Relaxed structures: Sr2In2O5

In Sr2In2O5, one In atom in 8 (6-fold site) was replaced by Al or Ti. All runs used one cell of 36 atoms, in which the atoms and the lattice relaxed.

Sr2In2O5 (Ima2), relaxed in r2SCAN:
{"group": "Ima2", "cell": {"a": 15.859, "b": 6.067, "c": 5.837}, "sites": [["In", "4a", 0, 0, 0.9915], ["In", "4b", 0.25, 0.0635, 0.0329], ["O", "4b", 0.25, 0.1177, 0.3907], ["O", "8c", 0.0162, 0.2442, 0.2453], ["O", "8c", 0.1385, 0.5781, 0.4485], ["Sr", "8c", 0.107, 0.5251, 0.0051]]}

Al substituting for In (6-fold site) in Sr2In2O5 (Ima2), 1 in 8, relaxed in r2SCAN:
36
Lattice="0.0027 5.9179 5.7217 -0.0016 -5.9241 5.7282 8.0088 2.9649 -2.8634" pbc="T T T"
O 7.873 4.352 -1.393
O 5.929 2.678 -0.151
Sr 6.313 0.212 0.007
Sr 1.687 0.102 0.056
O 7.868 4.315 1.289
O 0.128 -1.384 1.476
O 4.022 -2.303 2.269
O 3.979 3.602 2.282
O 5.795 0.414 2.626
O 5.8 6.329 2.571
O 2.075 0.291 2.693
Al 0.005 -0.001 2.814
Sr 6.315 2.84 2.778
In 7.995 5.931 2.797
Sr 1.692 2.756 2.875
In 3.972 -0.357 3.044
In 3.976 5.562 3.047
O 0.155 -1.356 4.155
O 7.742 4.492 4.239
O 0.255 4.461 4.256
O 4.003 -0.665 5.129
O 4.015 5.284 5.144
O 2.225 -3.401 5.422
O 5.819 2.482 5.405
O 2.198 2.578 5.512
In 8.008 2.959 5.647
In 0.015 -2.972 5.658
Sr 1.696 0.136 5.654
Sr 6.313 0.062 5.705
In 4.023 -2.604 5.918
In 4.05 3.317 5.899
O 0.284 -1.54 7.1
O 7.736 4.418 7.12
O 2.193 0.463 8.295
Sr 1.704 2.887 8.553
Sr 6.319 2.842 8.653

Al substituting for In (6-fold site) in Sr2In2O5 (Ima2), 1 in 8, relaxed in PBEsol:
36
Lattice="0.0026 5.9216 5.7152 -0.0014 -5.9295 5.7233 7.9269 2.9674 -2.8609" pbc="T T T"
O 7.781 4.362 -1.383
O 5.875 2.658 -0.164
Sr 6.245 0.218 0.027
Sr 1.671 0.107 0.076
O 7.772 4.315 1.302
O 0.139 -1.391 1.483
O 3.981 -2.311 2.266
O 3.937 3.601 2.282
O 5.733 6.368 2.53
O 5.729 0.445 2.589
O 2.047 0.314 2.677
Al 0.005 -0.002 2.82
Sr 6.248 2.837 2.785
In 7.911 5.937 2.802
Sr 1.678 2.752 2.895
In 3.931 -0.363 3.041
In 3.931 5.567 3.04
O 0.169 -1.356 4.165
O 7.632 4.504 4.249
O 0.28 4.472 4.264
O 3.964 -0.662 5.128
O 3.974 5.292 5.138
O 2.21 -3.438 5.374
O 5.758 2.451 5.358
O 2.182 2.548 5.476
In 7.926 2.96 5.646
In 0.017 -2.976 5.661
Sr 1.68 0.14 5.659
Sr 6.248 0.067 5.715
In 3.979 -2.603 5.913
In 4.015 3.321 5.888
O 0.315 -1.552 7.108
O 7.627 4.41 7.127
O 2.173 0.493 8.244
Sr 1.688 2.881 8.555
Sr 6.254 2.838 8.663

Ti substituting for In (6-fold site) in Sr2In2O5 (Ima2), 1 in 8, relaxed in r2SCAN:
36
Lattice="0.0054 5.9657 5.7662 -0.0054 -5.9693 5.77 8.021 2.9916 -2.8851" pbc="T T T"
O 5.993 2.668 -0.182
Sr 1.716 0.125 0.013
Sr 6.288 0.165 0.022
Ti 8.015 2.99 -0.041
O 7.837 4.36 1.313
O 0.172 -1.415 1.469
O 4.004 -2.304 2.27
O 4.006 3.638 2.283
O 5.838 0.423 2.649
O 5.841 6.404 2.582
O 2.026 0.323 2.725
In 8.014 5.984 2.824
Sr 1.731 2.824 2.902
Sr 6.289 2.852 2.881
In 3.975 -0.345 3.057
In 4.008 5.61 3.055
O 0.172 -1.37 4.199
O 0.27 4.496 4.291
O 7.751 4.536 4.273
O 7.852 -1.562 4.354
O 4.016 -0.687 5.155
O 4.017 5.321 5.165
O 2.187 -3.413 5.465
O 5.835 2.532 5.48
O 2.176 2.563 5.521
In 0.007 -2.996 5.711
Sr 1.739 0.131 5.757
Sr 6.289 0.121 5.756
In 4.035 -2.644 5.949
In 4.023 3.349 5.936
O 0.271 -1.544 7.156
O 7.758 4.459 7.175
O 2.191 0.458 8.357
In 0.005 -0.002 8.581
Sr 1.732 2.866 8.642
Sr 6.299 2.868 8.66

Ti substituting for In (6-fold site) in Sr2In2O5 (Ima2), 1 in 8, relaxed in PBEsol:
36
Lattice="0.0044 5.9678 5.7597 -0.0047 -5.9736 5.7657 7.9349 2.9927 -2.8831" pbc="T T T"
O 5.925 2.644 -0.203
Sr 1.697 0.128 0.038
Sr 6.218 0.173 0.038
Ti 7.929 2.991 -0.032
O 7.74 4.352 1.319
O 0.183 -1.418 1.479
O 3.962 -2.321 2.277
O 3.96 3.632 2.287
O 5.771 6.433 2.54
O 5.762 0.46 2.6
O 2.009 0.348 2.695
In 7.929 5.987 2.828
Sr 1.714 2.817 2.919
Sr 6.219 2.85 2.888
In 3.935 -0.359 3.057
In 3.961 5.609 3.054
O 0.187 -1.362 4.202
O 0.293 4.508 4.3
O 7.64 4.546 4.282
O 7.751 -1.561 4.362
O 3.977 -0.676 5.158
O 3.972 5.334 5.167
O 2.175 -3.452 5.418
O 5.768 2.497 5.428
O 2.16 2.533 5.479
In 0.005 -3 5.713
Sr 1.723 0.138 5.764
Sr 6.224 0.124 5.769
In 3.988 -2.636 5.946
In 3.985 3.355 5.93
O 0.299 -1.557 7.162
O 7.642 4.45 7.182
O 2.172 0.488 8.306
In 0.004 -0.004 8.579
Sr 1.712 2.86 8.647
Sr 6.232 2.858 8.675
